Relaxed structures: CaLaAgSe3

One point defect at a time was put into CaLaAgSe3: Ca vacancy; Se vacancy (next to 1 Ag); Ag vacancy. The perfect cell has 24 atoms. Its lattice was held, and the atoms relaxed.

CaLaAgSe3 (P21/m), relaxed in optB88-vdW (CP2K):
{"group": "P2_1/m", "cell": {"a": 8.506, "b": 4.202, "c": 9.341, "beta": 101.73}, "sites": [["Ag", "2e", 0.0922, 0.75, 0.0764], ["Ca", "2e", 0.1876, 0.75, 0.735], ["La", "2e", 0.3246, 0.25, 0.3227], ["Se", "2e", 0.08, 0.75, 0.3647], ["Se", "2e", 0.2602, 0.25, 0.9924], ["Se", "2e", 0.4167, 0.25, 0.6571]]}

A neutral Ca vacancy in CaLaAgSe3 (P21/m), 24-atom cell, relaxed in r2SCAN (our DFT code):
23
Lattice="0 -8.3686 0 8.5447 0 0.0884 -1.9143 4.1843 9.0924" pbc="T T T"
Se 6.495 -5.23 0.138
Se 6.572 -1.046 0.153
Ag 0.919 -1.046 0.458
Ag 0.545 -5.23 0.772
Ca 6.45 -3.13 2.71
Ca 6.45 1.038 2.71
La 2.154 -3.153 3.052
Se 4.302 -1.046 3.086
La 2.154 1.06 3.052
Se 4.321 -5.23 3.162
Se 0.041 -1.046 3.217
Se -0.028 -5.23 3.321
Se 6.492 -3.105 5.82
Se 6.492 1.013 5.82
Se 2.27 -3.113 6.02
Se 2.27 1.021 6.02
La 4.392 -5.23 6.243
La 4.391 -1.046 6.183
Ca 0.105 -1.046 6.429
Ag 6.082 -3.151 8.449
Ag 6.082 1.059 8.449
Se 0.226 -2.966 9.108
Se 0.226 0.874 9.108

A neutral Ca vacancy in CaLaAgSe3 (P21/m), 24-atom cell, relaxed in PBEsol (our DFT code):
23
Lattice="0 -8.2607 0 8.4083 0 0.1087 -1.8607 4.1303 8.949" pbc="T T T"
Se 6.373 -5.163 0.148
Se 6.455 -1.033 0.168
Ag 0.872 -1.033 0.555
Ag 0.541 -5.163 0.802
Ca 6.358 -3.094 2.612
Ca 6.358 1.029 2.612
La 2.115 -3.113 3.014
Se 4.238 -1.033 3.04
La 2.115 1.048 3.014
Se 4.258 -5.163 3.102
Se 0.02 -1.033 3.182
Se -0.043 -5.163 3.317
Se 6.439 -3.074 5.722
Se 6.439 1.009 5.722
Se 2.244 -3.083 5.963
Se 2.244 1.018 5.963
La 4.364 -5.163 6.149
La 4.358 -1.033 6.096
Ca 0.115 -1.033 6.393
Ag 6.018 -3.104 8.307
Ag 6.018 1.039 8.307
Se 0.25 -2.944 8.959
Se 0.25 0.879 8.959

A neutral Ca vacancy in CaLaAgSe3 (P21/m), 24-atom cell, relaxed in optB88-vdW (CP2K):
23
Lattice="0 -8.4046 0 8.5057 0 0.0473 -1.9498 4.2023 9.1351" pbc="T T T"
Se 6.361 -5.253 0.141
Se 6.313 -1.051 0.151
Ag 0.478 -5.253 0.779
Ca 6.364 -3.141 2.68
Ca 6.364 1.04 2.68
La 2.075 -3.154 3.027
La 2.075 1.053 3.027
Se 4.236 -1.051 3.119
Se 4.251 -5.253 3.174
Se -0.036 -1.051 3.247
Se -0.091 -5.253 3.389
Se 6.451 -3.136 5.853
Se 6.451 1.035 5.853
Se 2.199 -3.134 6.031
Se 2.199 1.033 6.031
La 4.348 -1.051 6.234
La 4.324 -5.253 6.267
Ca 0.06 -1.051 6.417
Ag 6.006 -3.285 8.564
Ag 6.006 1.184 8.564
Se 0.359 -2.846 9.124
Se 0.359 0.745 9.124
Ag -0.556 3.152 9.136

A neutral Se vacancy (next to 1 Ag) in CaLaAgSe3 (P21/m), 24-atom cell, relaxed in r2SCAN (our DFT code):
23
Lattice="0 -8.3686 0 8.5447 0 0.0884 -1.9143 4.1843 9.0924" pbc="T T T"
Ag 0.582 -1.046 0.654
Ag 0.182 -5.23 1.543
Ca 6.417 -3.086 2.39
Ca 6.417 0.994 2.39
La 2.176 -3.149 2.89
La 2.176 1.057 2.89
Se 4.362 -5.23 3.128
Se 4.311 -1.046 3.088
Se 0.041 -1.046 3.26
Se 6.652 -3.149 5.823
Se 6.652 1.057 5.823
Se 2.303 -3.166 5.933
Se 2.303 1.074 5.933
La 4.485 -1.046 6.141
La 4.517 -5.23 6.19
Ca 0.195 -1.046 6.7
Ca 0.247 3.138 6.904
Ag 6.153 -2.954 8.503
Ag 6.153 0.862 8.503
Se 0.212 -3.097 9.025
Se 0.212 1.005 9.025
Se 4.426 -1.046 9.125
Se 4.556 3.138 9.158

A neutral Se vacancy (next to 1 Ag) in CaLaAgSe3 (P21/m), 24-atom cell, relaxed in PBEsol (our DFT code):
23
Lattice="0 -8.2607 0 8.4083 0 0.1087 -1.8607 4.1303 8.949" pbc="T T T"
Se 6.359 -1.033 0.092
Ag 0.588 -1.033 0.688
Ag 0.237 -5.163 1.441
Ca 6.353 -3.071 2.373
Ca 6.353 1.006 2.373
La 2.137 -3.108 2.883
La 2.137 1.043 2.883
Se 4.245 -1.033 3.031
Se 4.297 -5.163 3.08
Se 0.025 -1.033 3.247
Se 6.591 -3.114 5.727
Se 6.591 1.049 5.727
Se 2.285 -3.123 5.886
Se 2.285 1.058 5.886
La 4.447 -1.033 6.048
La 4.466 -5.163 6.101
Ca 0.2 -1.033 6.608
Ca 0.232 3.098 6.797
Ag 6.041 -2.956 8.346
Ag 6.041 0.891 8.346
Se 0.208 -3.035 8.901
Se 0.208 0.97 8.901
Se 4.37 -1.033 8.994

A neutral Se vacancy (next to 1 Ag) in CaLaAgSe3 (P21/m), 24-atom cell, relaxed in optB88-vdW (CP2K):
23
Lattice="0 -8.4046 0 8.5057 0 0.0473 -1.9498 4.2023 9.1351" pbc="T T T"
Se 6.361 -1.051 0.037
Ag 0.571 -1.051 0.621
Ag 0.086 -5.253 1.643
Ca 6.328 -3.091 2.333
Ca 6.328 0.99 2.333
La 2.122 -3.157 2.902
La 2.122 1.056 2.902
Se 4.314 -5.253 3.119
Se 4.255 -1.051 3.065
Se -0.022 -1.051 3.28
Se 6.65 -3.165 5.786
Se 6.65 1.063 5.786
Se 2.285 -3.18 5.945
Se 2.285 1.079 5.945
La 4.471 -1.051 6.119
La 4.511 -5.253 6.196
Ca 0.208 -1.051 6.76
Ca 0.265 3.152 6.945
Ag 6.101 -2.903 8.518
Ag 6.101 0.801 8.518
Se 0.26 -3.109 9.057
Se 4.223 -1.051 9.11
Se 0.26 1.008 9.057

A neutral Ag vacancy in CaLaAgSe3 (P21/m), 24-atom cell, relaxed in r2SCAN (our DFT code):
23
Lattice="0 -8.3686 0 8.5447 0 0.0884 -1.9143 4.1843 9.0924" pbc="T T T"
Se 6.325 -5.23 0.113
Se 6.561 -1.046 0.132
Ag 0.686 -1.046 0.559
Ca 6.498 -3.156 2.699
Ca 6.498 1.064 2.699
La 2.174 -3.164 2.884
La 2.174 1.071 2.884
Se 4.331 -1.046 3.136
Se 4.348 -5.23 3.188
Se 0.053 -5.23 3.297
Se 0.077 -1.046 3.266
Se 6.546 -3.124 5.893
Se 6.546 1.032 5.893
Se 2.278 -3.144 5.959
Se 2.278 1.052 5.959
La 4.428 -5.23 6.238
La 4.4 -1.046 6.209
Ca 0.146 -5.23 6.454
Ca 0.124 -1.046 6.613
Ag 6.089 -2.928 8.691
Ag 6.089 0.836 8.691
Se 0.154 -3.081 8.987
Se 0.154 0.989 8.987

A neutral Ag vacancy in CaLaAgSe3 (P21/m), 24-atom cell, relaxed in PBEsol (our DFT code):
23
Lattice="0 -8.2607 0 8.4083 0 0.1087 -1.8607 4.1303 8.949" pbc="T T T"
Se 6.423 -1.033 0.149
Se 6.261 -5.163 0.15
Ag 0.655 -1.033 0.635
Ca 6.407 -3.12 2.618
Ca 6.407 1.054 2.618
La 2.136 -3.12 2.864
La 2.136 1.055 2.864
Se 4.285 -5.163 3.126
Se 4.272 -1.033 3.094
Se 0.048 -5.163 3.273
Se 0.052 -1.033 3.253
Se 6.483 -3.087 5.804
Se 6.483 1.022 5.804
Se 2.261 -3.102 5.898
Se 2.261 1.037 5.898
La 4.387 -5.163 6.142
La 4.36 -1.033 6.132
Ca 0.161 -5.163 6.427
Ca 0.133 -1.033 6.53
Ag 6.003 -2.936 8.492
Ag 6.003 0.871 8.492
Se 0.176 -3.059 8.85
Se 0.176 0.993 8.85

A neutral Ag vacancy in CaLaAgSe3 (P21/m), 24-atom cell, relaxed in optB88-vdW (CP2K):
23
Lattice="0 -8.4046 0 8.5057 0 0.0473 -1.9498 4.2023 9.1351" pbc="T T T"
Se 6.147 -5.253 0.08
Se 6.467 -1.051 0.131
Ag 0.682 -1.051 0.516
Ca 6.425 -3.16 2.651
Ca 6.425 1.059 2.651
La 2.127 -3.179 2.879
La 2.127 1.077 2.879
Se 4.283 -1.051 3.117
Se 4.307 -5.253 3.193
Se -0.001 -5.253 3.305
Se 0.03 -1.051 3.299
Se 6.519 -3.137 5.868
Se 6.519 1.036 5.868
Se 2.243 -3.162 5.969
Se 2.243 1.061 5.969
La 4.365 -1.051 6.199
La 4.401 -5.253 6.273
Ca 0.131 -5.253 6.472
Ca 0.114 -1.051 6.636
Ag 6.049 -2.846 8.733
Ag 6.049 0.745 8.733
Se 0.209 -3.077 9.013
Se 0.209 0.976 9.013
